Computed properties of La2CoHfO6 (P4/mmm)

This crystal was built from La2NiTiO6 (P4/mmm; itself made from LaFeO3 by substitution) by replacing Ni by Co, then replacing Ti by Hf.

Structure relaxed by PBEsol in the program VASP. Also run on that structure: SCAN (VASP). Relaxed separately: the machine-learned potential PET-OMat-S.

Computing times, on virtual CPUs of a shared server
Method | k-points | One run
PBEsol (VASP) | 8×8×4 | 3.3 min on 6 CPUs
SCAN (VASP) | 8×8×4 | 13 min on 8 CPUs
PET-OMat-S | n/a | under 1 s on 1 CPU
One run is the wall time to compute the 10-atom cell from scratch, at fixed geometry with those k-points, plus any analysis of its bands, orbitals and charges, which differs between methods.

A machine-learned potential finds that this structure, once disturbed, distorts and gains at least 152 meV per atom. The density of states is a broadened average over interpolated bands, and can be 20% or more from the value at the Fermi level itself. PBEsol often misses the gap of magnetic compounds like this one. The spins were started parallel, and another order may lie lower.

The crystal is tetragonal (P4/mmm). Its primitive cell in extended XYZ format, in Å:
10
Lattice="3.9749 0 0 0 3.9749 0 0 0 7.8368" pbc="T T T"
O 1.987 0 0
O 0 1.987 0
O 1.987 1.987 5.803
O 1.987 0 3.918
O 0 1.987 3.918
O 1.987 1.987 2.034
Hf 1.987 1.987 0
Co 1.987 1.987 3.918
La 0 0 5.598
La 0 0 2.239

Property | PBEsol | PET-OMat-S | SCAN
Formation energy (eV/atom) | −2.944 | n/a | n/a
Spin moment per atom (μB) | 0.05 | n/a | 0.10
Volume per atom (Å³) | 12.38 | 13.20 | n/a
Density of states at E_F (states/eV per atom) | 0.18 | n/a | 0.10

It has no band gap in PBEsol, and the states at the Fermi level are mainly Co d. With 11×11×6 k-points in place of 8×8×4, PBEsol gives a spin moment per atom of 0.00 μB.

At 0 K, PET-OMat-S finds it unstable, with imaginary vibration at the zone centre (down to 103i cm⁻¹).